Relaxed structures: AuAlO2

Films of AuAlO2 with (11-20) faces were cut to different thicknesses. Each has the bulk's composition, and bare surfaces. Indices refer to the conventional cell of the ordered crystal (R-3m). The in-plane lattice was held at the bulk's, and all atoms relaxed.

The (11-20) surface of AuAlO2 (R-3m), 4.3 Å film, relaxed in PBEsol (VASP):
12
Lattice="6.3136 0.0001 0 -1.33 4.8395 0 0 0 15.8978" pbc="T T F"
Au 3.157 0 6.454
O 5.115 0.74 6.492
O -0.131 4.1 6.492
Al -0.665 2.42 6.67
Al 0 0 7.949
O 0.537 1.79 7.949
Au 2.492 2.42 7.949
O 4.447 3.05 7.949
Al -0.665 2.42 9.228
Au 3.157 0 9.444
O 5.115 0.74 9.405
O -0.131 4.1 9.405

The (11-20) surface of AuAlO2 (R-3m), 5.8 Å film, relaxed in PBEsol (VASP):
16
Lattice="6.3136 0.0001 0 -1.33 4.8395 0 0 0 17.3467" pbc="T T F"
Au 3.157 0 6.44
O 5.115 0.757 6.459
O -0.132 4.082 6.459
Al -0.665 2.42 6.798
Al 0 0 7.713
Au 2.492 2.42 7.925
O 0.53 1.779 7.994
O 4.454 3.061 7.994
Au 3.157 0 9.422
O 5.119 0.641 9.353
O -0.136 4.198 9.353
Al -0.665 2.42 9.633
Al 0 0 10.549
O 0.533 1.663 10.887
Au 2.492 2.42 10.907
O 4.45 3.177 10.887

The (11-20) surface of AuAlO2 (R-3m), 7.2 Å film, relaxed in PBEsol (VASP):
20
Lattice="6.3136 0.0001 0 -1.33 4.8395 0 0 0 18.7956" pbc="T T F"
Au 3.157 0 6.451
O 5.12 0.737 6.484
O -0.136 4.103 6.484
Al -0.665 2.42 6.72
Al 0 0 7.852
Au 2.492 2.42 7.915
O 0.513 1.819 7.971
O 4.471 3.021 7.971
Au 3.157 0 9.398
O 5.181 0.578 9.398
Al -0.665 2.42 9.398
O -0.197 4.261 9.398
O 0.513 1.819 10.825
O 4.471 3.021 10.825
Al 0 0 10.943
Au 2.492 2.42 10.88
Al -0.665 2.42 12.075
Au 3.157 0 12.344
O 5.12 0.737 12.311
O -0.136 4.103 12.311

The (11-20) surface of AuAlO2 (R-3m), 8.7 Å film, relaxed in PBEsol (VASP):
24
Lattice="6.3136 0.0001 0 -1.33 4.8395 0 0 0 20.2445" pbc="T T F"
Au 3.157 0 6.445
O 5.121 0.742 6.475
O -0.138 4.098 6.475
Al -0.665 2.42 6.749
Al 0 0 7.81
Au 2.492 2.42 7.921
O 0.516 1.816 7.988
O 4.468 3.024 7.988
Au 3.157 0 9.383
O 5.177 0.575 9.364
O -0.193 4.265 9.364
Al -0.665 2.42 9.478
Al 0 0 10.766
O 0.472 1.845 10.88
Au 2.492 2.42 10.861
O 4.512 2.994 10.88
Au 3.157 0 12.323
O 5.133 0.604 12.257
O -0.149 4.236 12.257
Al -0.665 2.42 12.434
Al 0 0 13.496
O 0.527 1.678 13.77
Au 2.492 2.42 13.8
O 4.456 3.162 13.77
